Relaxed structures: GeSiC

Biaxial strain was applied to GeSiC in the (0001) plane. Positive strain is tensile. Indices refer to the conventional cell of the ordered crystal (P-3m1). The atoms and the rest of the lattice relaxed, so that the only stress is the imposed one.

GeSiC (P-3m1), unstable to distortion according to a learned potential, relaxed in r2SCAN+rVV10 (VASP):
{"group": "P-3m1", "cell": {"a": 3.046, "c": 11.026}, "sites": [["C", "2d", "1/3", "2/3", 0.3358], ["Ge", "2d", "1/3", "2/3", 0.1531], ["Si", "2c", 0, 0, 0.3912]]}

GeSiC (P-3m1), unstable to distortion according to a learned potential, relaxed in rev-vdW-DF2 (VASP):
{"group": "P-3m1", "cell": {"a": 3.065, "c": 11.061}, "sites": [["C", "2d", "1/3", "2/3", 0.3359], ["Ge", "2d", "1/3", "2/3", 0.1521], ["Si", "2c", 0, 0, 0.3911]]}

GeSiC (P-3m1), -1.2% biaxial strain in the (0001) plane, relaxed in r2SCAN+rVV10 (VASP):
{"group": "P-3m1", "cell": {"a": 3.01, "c": 11.042}, "sites": [["C", "2d", "1/3", "2/3", 0.3348], ["Ge", "2d", "1/3", "2/3", 0.1528], ["Si", "2c", 0, 0, 0.3913]]}

GeSiC (P-3m1), -1.2% biaxial strain in the (0001) plane, relaxed in rev-vdW-DF2 (VASP):
{"group": "P-3m1", "cell": {"a": 3.028, "c": 11.072}, "sites": [["C", "2d", "1/3", "2/3", 0.3348], ["Ge", "2d", "1/3", "2/3", 0.1516], ["Si", "2c", 0, 0, 0.3911]]}

GeSiC (P-3m1), -2.4% biaxial strain in the (0001) plane, relaxed in r2SCAN+rVV10 (VASP):
{"group": "P-3m1", "cell": {"a": 2.973, "c": 11.062}, "sites": [["C", "2d", "1/3", "2/3", 0.3338], ["Ge", "2d", "1/3", "2/3", 0.1526], ["Si", "2c", 0, 0, 0.3914]]}

GeSiC (P-3m1), -2.4% biaxial strain in the (0001) plane, relaxed in rev-vdW-DF2 (VASP):
{"group": "P-3m1", "cell": {"a": 2.991, "c": 11.083}, "sites": [["C", "2d", "1/3", "2/3", 0.3336], ["Ge", "2d", "1/3", "2/3", 0.1511], ["Si", "2c", 0, 0, 0.3912]]}

GeSiC (P-3m1), -3.6% biaxial strain in the (0001) plane, relaxed in r2SCAN+rVV10 (VASP):
{"group": "P-3m1", "cell": {"a": 2.936, "c": 11.088}, "sites": [["C", "2d", "1/3", "2/3", 0.3329], ["Ge", "2d", "1/3", "2/3", 0.1527], ["Si", "2c", 0, 0, 0.3917]]}

GeSiC (P-3m1), -3.6% biaxial strain in the (0001) plane, relaxed in rev-vdW-DF2 (VASP):
{"group": "P-3m1", "cell": {"a": 2.955, "c": 11.094}, "sites": [["C", "2d", "1/3", "2/3", 0.3324], ["Ge", "2d", "1/3", "2/3", 0.1507], ["Si", "2c", 0, 0, 0.3913]]}

GeSiC (P-3m1), -3.6% biaxial strain in the (0001) plane, other dimensions held, relaxed in r2SCAN+rVV10 (VASP):
{"group": "P-3m1", "cell": {"a": 2.936, "c": 11.026}, "sites": [["C", "2d", "1/3", "2/3", 0.3321], ["Ge", "2d", "1/3", "2/3", 0.1509], ["Si", "2c", 0, 0, 0.3912]]}

GeSiC (P-3m1), -3.6% biaxial strain in the (0001) plane, other dimensions held, relaxed in rev-vdW-DF2 (VASP):
{"group": "P-3m1", "cell": {"a": 2.955, "c": 11.061}, "sites": [["C", "2d", "1/3", "2/3", 0.332], ["Ge", "2d", "1/3", "2/3", 0.1498], ["Si", "2c", 0, 0, 0.3911]]}
